Relaxed structures: SrPdZnSi2

In SrPdZnSi2, one Zn atom in 5 was replaced by Cu, In or Au. All runs used one cell of 25 atoms, in which the atoms and the lattice relaxed.

SrPdZnSi2 (I-4m2), relaxed in PBE (VASP):
{"group": "I-4m2", "cell": {"a": 4.265, "c": 10.345}, "sites": [["Pd", "2c", 0, 0.5, 0.25], ["Si", "4e", 0, 0, 0.3826], ["Sr", "2a", 0, 0, 0], ["Zn", "2d", 0, 0.5, 0.75]]}

Cu substituting for Zn in SrPdZnSi2 (I-4m2), 1 in 5, relaxed in PBE (VASP):
{"group": "I-4", "cell": {"a": 9.566, "c": 10.224}, "sites": [["Cu", "2c", 0, 0.5, 0.25], ["Pd", "2d", 0, 0.5, 0.75], ["Pd", "8g", 0.101, 0.7999, 0.2494], ["Si", "4e", 0, 0, 0.3813], ["Si", "8g", 0.0971, 0.3052, 0.1227], ["Si", "8g", 0.0992, 0.3007, 0.8843], ["Sr", "2a", 0, 0, 0], ["Sr", "8g", 0.1004, 0.2994, 0.499], ["Zn", "8g", 0.1004, 0.7989, 0.7508]]}

In substituting for Zn in SrPdZnSi2 (I-4m2), 1 in 5, relaxed in PBE (VASP):
{"group": "I-4", "cell": {"a": 9.565, "c": 10.479}, "sites": [["In", "2c", 0, 0.5, 0.25], ["Pd", "2d", 0, 0.5, 0.75], ["Pd", "8g", 0.099, 0.8004, 0.2505], ["Si", "4e", 0, 0, 0.3836], ["Si", "8g", 0.1009, 0.2992, 0.8793], ["Si", "8g", 0.1043, 0.2914, 0.11], ["Sr", "2a", 0, 0, 0], ["Sr", "8g", 0.0993, 0.2994, 0.5037], ["Zn", "8g", 0.0995, 0.802, 0.7488]]}

Au substituting for Zn in SrPdZnSi2 (I-4m2), 1 in 5, relaxed in PBE (VASP):
{"group": "I-4", "cell": {"a": 9.621, "c": 10.243}, "sites": [["Au", "2c", 0, 0.5, 0.25], ["Pd", "2d", 0, 0.5, 0.75], ["Pd", "8g", 0.1017, 0.8034, 0.2497], ["Si", "4e", 0, 0, 0.3817], ["Si", "8g", 0.0998, 0.3011, 0.8835], ["Si", "8g", 0.1007, 0.2983, 0.1206], ["Sr", "2a", 0, 0, 0], ["Sr", "8g", 0.1001, 0.2995, 0.4995], ["Zn", "8g", 0.0982, 0.7984, 0.7499]]}
